Relaxed structures: PbSe

Films of PbSe with (110) faces were cut to different thicknesses. Each has the bulk's composition, and bare surfaces. The in-plane lattice was held at the bulk's, and all atoms relaxed.

PbSe (Fm-3m), relaxed in LDA (VASP):
{"group": "Fm-3m", "cell": {"a": 6.049}, "sites": [["Pb", "4a", 0, 0, 0], ["Se", "4b", 0, 0, 0.5]]}

The (110) surface of PbSe (Fm-3m), 4.4 Å film, relaxed in LDA (VASP):
4
Lattice="4.2775 0 0 0 6.0492 0 0 0 15.1812" pbc="T T F"
Pb 2.139 3.025 6.594
Se 2.139 0 6.789
Se 0 3.025 8.392
Pb 0 0 8.587

The (110) surface of PbSe (Fm-3m), 8.7 Å film, relaxed in LDA (VASP):
8
Lattice="4.2775 0 0 0 6.0492 0 0 0 19.5436" pbc="T T F"
Pb 2.139 3.025 6.641
Se 2.139 0 6.692
Pb 0 0 8.546
Se 0 3.025 8.479
Pb 2.139 3.025 10.998
Se 2.139 0 11.064
Pb 0 0 12.903
Se 0 3.025 12.852

The (110) surface of PbSe (Fm-3m), 13.1 Å film, relaxed in LDA (VASP):
12
Lattice="4.2775 0 0 0 6.0492 0 0 0 23.906" pbc="T T F"
Se 2.139 0 6.677
Pb 2.139 3.025 6.704
Pb 0 0 8.56
Se 0 3.025 8.568
Se 2.139 0 10.99
Pb 2.139 3.025 10.986
Pb 0 0 12.92
Se 0 3.025 12.916
Se 2.139 0 15.338
Pb 2.139 3.025 15.346
Pb 0 0 17.202
Se 0 3.025 17.229

The (110) surface of PbSe (Fm-3m), 17.4 Å film, relaxed in LDA (VASP):
16
Lattice="4.2775 0 0 0 6.0492 0 0 0 28.2683" pbc="T T F"
Se 2.139 0 6.702
Pb 2.139 3.025 6.76
Pb 0 0 8.598
Se 0 3.025 8.635
Se 2.139 0 10.995
Pb 2.139 3.025 11.01
Pb 0 0 12.969
Se 0 3.025 12.982
Se 2.139 0 15.286
Pb 2.139 3.025 15.299
Pb 0 0 17.258
Se 0 3.025 17.273
Se 2.139 0 19.633
Pb 2.139 3.025 19.67
Pb 0 0 21.508
Se 0 3.025 21.566
